Relaxed structures: SrAgAs

One point defect at a time was put into SrAgAs: As-on-Ag antisite; H interstitial. The perfect cell has 24 atoms. Its lattice was held, and the atoms relaxed.

A neutral As-on-Ag antisite in SrAgAs (P63/mmc), 24-atom cell, relaxed in PBEsol (VASP):
{"group": "P-6m2", "cell": {"a": 8.981, "c": 8.293}, "sites": [["Ag", "1b", 0, 0, 0.5], ["Ag", "3j", 0.1644, 0.3289, 0], ["Ag", "3k", 0.5001, 0.0001, 0.5], ["As", "1a", 0, 0, 0], ["As", "1e", "2/3", "1/3", 0], ["As", "1f", "2/3", "1/3", 0.5], ["As", "3j", 0.014, 0.507, 0], ["As", "3k", 0.1659, 0.3317, 0.5], ["Sr", "2h", "1/3", "2/3", 0.2561], ["Sr", "6n", 0.342, 0.171, 0.2508]]}

A neutral H interstitial in SrAgAs (P63/mmc), 24-atom cell, relaxed in r2SCAN (VASP):
{"group": "P3m1", "cell": {"a": 9.073, "c": 8.394}, "sites": [["Ag", "1b", "1/3", "2/3", 0.7474], ["Ag", "1c", "2/3", "1/3", 0.2593], ["Ag", "3d", 0.1668, 0.3336, 0.2439], ["Ag", "3d", 0.3345, 0.1673, 0.7457], ["As", "1b", "1/3", "2/3", 0.2142], ["As", "1c", "2/3", "1/3", 0.7459], ["As", "3d", 0.1639, 0.3278, 0.7607], ["As", "3d", 0.3335, 0.1667, 0.2547], ["H", "1b", "1/3", "2/3", 0.5273], ["Sr", "1a", 0, 0, 0.0008], ["Sr", "1a", 0, 0, 0.4995], ["Sr", "3d", 0.0133, 0.5067, 0.4999], ["Sr", "3d", 0.5023, 0.0045, 0.9971]]}

A neutral H interstitial in SrAgAs (P63/mmc), 24-atom cell, relaxed in PBEsol (VASP):
{"group": "P3m1", "cell": {"a": 8.981, "c": 8.293}, "sites": [["Ag", "1b", "1/3", "2/3", 0.2584], ["Ag", "1c", "2/3", "1/3", 0.7462], ["Ag", "3d", 0.1671, 0.3342, 0.7446], ["Ag", "3d", 0.3335, 0.1667, 0.2435], ["As", "1b", "1/3", "2/3", 0.746], ["As", "1c", "2/3", "1/3", 0.2173], ["As", "3d", 0.1667, 0.3335, 0.2556], ["As", "3d", 0.3286, 0.1643, 0.7621], ["H", "1c", "2/3", "1/3", 0.5242], ["Sr", "1a", 0, 0, 0.0008], ["Sr", "1a", 0, 0, 0.4992], ["Sr", "3d", 0.0045, 0.5022, 0.9971], ["Sr", "3d", 0.506, 0.0121, 0.4998]]}
